Relaxed structures: W2V2S5Te3

One point defect at a time was put into W2V2S5Te3: Te vacancy (site 2 of 3); W vacancy (next to 6 Te); Cu interstitial. The perfect cell has 36 atoms. Its lattice was held, and the atoms relaxed.

W2V2S5Te3 (P3m1), spin-polarized, relaxed in rVV10:
{"group": "P3m1", "cell": {"a": 3.357, "c": 25.985}, "sites": [["S", "1b", "1/3", "2/3", 0.5669], ["S", "1b", "1/3", "2/3", 0.6791], ["S", "1c", "2/3", "1/3", 0.3325], ["S", "1c", "2/3", "1/3", 0.4509], ["S", "1c", "2/3", "1/3", 0.7941], ["Te", "1b", "1/3", "2/3", 0.0578], ["Te", "1b", "1/3", "2/3", 0.2068], ["Te", "1c", "2/3", "1/3", 0.9195], ["V", "1b", "1/3", "2/3", 0.8453], ["V", "1c", "2/3", "1/3", 0.623], ["W", "1b", "1/3", "2/3", 0.3917], ["W", "1c", "2/3", "1/3", 0.1323]]}

A neutral Te vacancy (site 2 of 3) in W2V2S5Te3 (P3m1), 36-atom cell, spin-polarized, relaxed in rVV10:
{"group": "P31m", "cell": {"a": 5.814, "c": 25.985}, "sites": [["S", "1a", 0, 0, 0.3214], ["S", "1a", 0, 0, 0.4337], ["S", "2b", "1/3", "2/3", 0.3214], ["S", "2b", "1/3", "2/3", 0.4337], ["S", "3c", 0, 0.3328, 0.6684], ["S", "3c", 0, 0.3329, 0.2061], ["S", "3c", 0, 0.3334, 0.55], ["Te", "1a", 0, 0, 0.9484], ["Te", "2b", "1/3", "2/3", 0.7928], ["Te", "2b", "1/3", "2/3", 0.9353], ["Te", "3c", 0, 0.3346, 0.0806], ["V", "1a", 0, 0, 0.1545], ["V", "2b", "1/3", "2/3", 0.155], ["V", "3c", 0, 0.3333, 0.3775], ["W", "1a", 0, 0, 0.6091], ["W", "2b", "1/3", "2/3", 0.6092], ["W", "3c", 0, 0.2948, 0.8656]]}

A neutral W vacancy (next to 6 Te) in W2V2S5Te3 (P3m1), 36-atom cell, spin-polarized, relaxed in rVV10:
{"group": "P31m", "cell": {"a": 5.814, "c": 25.985}, "sites": [["S", "1a", 0, 0, 0.2074], ["S", "1a", 0, 0, 0.5477], ["S", "1a", 0, 0, 0.6659], ["S", "2b", "1/3", "2/3", 0.2074], ["S", "2b", "1/3", "2/3", 0.5476], ["S", "2b", "1/3", "2/3", 0.6661], ["S", "3c", 0, 0.6667, 0.3209], ["S", "3c", 0, "2/3", 0.433], ["Te", "1a", 0, 0, 0.0822], ["Te", "2b", "1/3", "2/3", 0.082], ["Te", "3c", 0, 0.6832, 0.942], ["Te", "3c", 0, 0.6833, 0.7933], ["V", "1a", 0, 0, 0.3769], ["V", "2b", "1/3", "2/3", 0.3769], ["V", "3c", 0, 0.6667, 0.1563], ["W", "2b", "1/3", "2/3", 0.8676], ["W", "3c", 0, 0.6664, 0.6068]]}

A neutral Cu interstitial in W2V2S5Te3 (P3m1), 36-atom cell, spin-polarized, relaxed in rVV10:
{"group": "P31m", "cell": {"a": 5.814, "c": 25.985}, "sites": [["Cu", "1a", 0, 0, 0.2458], ["S", "1a", 0, 0, 0.329], ["S", "1a", 0, 0, 0.4369], ["S", "2b", "1/3", "2/3", 0.3257], ["S", "2b", "1/3", "2/3", 0.4386], ["S", "3c", 0, 0.3332, 0.5503], ["S", "3c", 0, 0.3334, 0.6686], ["S", "3c", 0, 0.3386, 0.1983], ["Te", "1a", 0, 0, 0.7903], ["Te", "1a", 0, 0, 0.939], ["Te", "2b", "1/3", "2/3", 0.7903], ["Te", "2b", "1/3", "2/3", 0.939], ["Te", "3c", 0, 0.3338, 0.0727], ["V", "1a", 0, 0, 0.1451], ["V", "2b", "1/3", "2/3", 0.1463], ["V", "3c", 0, 0.3415, 0.3827], ["W", "1a", 0, 0, 0.6095], ["W", "2b", "1/3", "2/3", 0.6094], ["W", "3c", 0, 0.3332, 0.8647]]}
